Relaxed structures: Bi2Se

The amount of Fe in Bi2Se was varied, by putting it in place of one Bi atom (site 3 of 4) in cells of 36 and 12 atoms. In each cell the atoms and the lattice relaxed.

Bi2Se (P-3m1), relaxed in rev-vdW-DF2 (VASP):
{"group": "P-3m1", "cell": {"a": 4.217, "c": 24.242}, "sites": [["Bi", "2c", 0, 0, 0.1315], ["Bi", "2d", "1/3", "2/3", 0.0526], ["Bi", "2d", "1/3", "2/3", 0.2942], ["Bi", "2d", "1/3", "2/3", 0.5396], ["Se", "2c", 0, 0, 0.3634], ["Se", "2d", "1/3", "2/3", 0.7781]]}

Bi2Se (P-3m1), relaxed in LDA (GPAW):
{"group": "P-3m1", "cell": {"a": 4.15, "c": 23.548}, "sites": [["Bi", "2c", 0, 0, 0.1319], ["Bi", "2d", "1/3", "2/3", 0.0518], ["Bi", "2d", "1/3", "2/3", 0.2946], ["Bi", "2d", "1/3", "2/3", 0.5402], ["Se", "2c", 0, 0, 0.3649], ["Se", "2d", "1/3", "2/3", 0.7786]]}

Fe substituting for Bi (site 3 of 4) in Bi2Se (P-3m1), 4.17% Fe, spin-polarized, relaxed in rev-vdW-DF2 (VASP):
{"group": "P31m", "cell": {"a": 7.332, "c": 23.505}, "sites": [["Bi", "1a", 0, 0, 0.2883], ["Bi", "1a", 0, 0, 0.539], ["Bi", "2b", "1/3", "2/3", 0.0496], ["Bi", "2b", "1/3", "2/3", 0.2886], ["Bi", "2b", "1/3", "2/3", 0.538], ["Bi", "3c", 0, 0.3006, 0.9597], ["Bi", "3c", 0, 0.3287, 0.7104], ["Bi", "3c", 0, 0.3336, 0.4588], ["Bi", "3c", 0, 0.6423, 0.8743], ["Bi", "3c", 0, 0.7164, 0.1202], ["Fe", "1a", 0, 0, 0.0441], ["Se", "1a", 0, 0, 0.7895], ["Se", "2b", "1/3", "2/3", 0.7861], ["Se", "3c", 0, 0.3351, 0.2145], ["Se", "3c", 0, 0.6656, 0.3595], ["Se", "3c", 0, 0.6679, 0.6409]]}

Fe substituting for Bi (site 3 of 4) in Bi2Se (P-3m1), 12.5% Fe, spin-polarized, relaxed in rev-vdW-DF2 (VASP):
12
Lattice="4.0379 0 0 -2.0189 3.4969 0 0 0 24.084" pbc="T T T"
Fe 0 2.331 1.13
Bi 0 0 2.536
Se 2.019 1.166 4.973
Bi 0 2.331 6.741
Se 0 0 8.569
Bi 2.019 1.166 10.853
Bi 0 2.331 12.932
Se 0 0 15.444
Bi 2.019 1.166 17.193
Se 0 2.331 19.187
Bi 0 0 21.222
Bi 2.019 1.166 23.724

Fe substituting for Bi (site 3 of 4) in Bi2Se (P-3m1), 12.5% Fe, spin-polarized, relaxed in LDA (GPAW):
12
Lattice="3.9412 0 0 -1.9706 3.4131 0 0 0 23.5566" pbc="T T T"
Fe 0 2.275 1.108
Bi 0 0 2.444
Se 1.971 1.138 4.833
Bi 0 2.275 6.582
Se 0 0 8.42
Bi 1.971 1.138 10.611
Bi 0 2.275 12.706
Se 0 0 15.027
Bi 1.971 1.138 16.799
Se 0 2.275 18.785
Bi 0 0 20.764
Bi 1.971 1.138 23.26
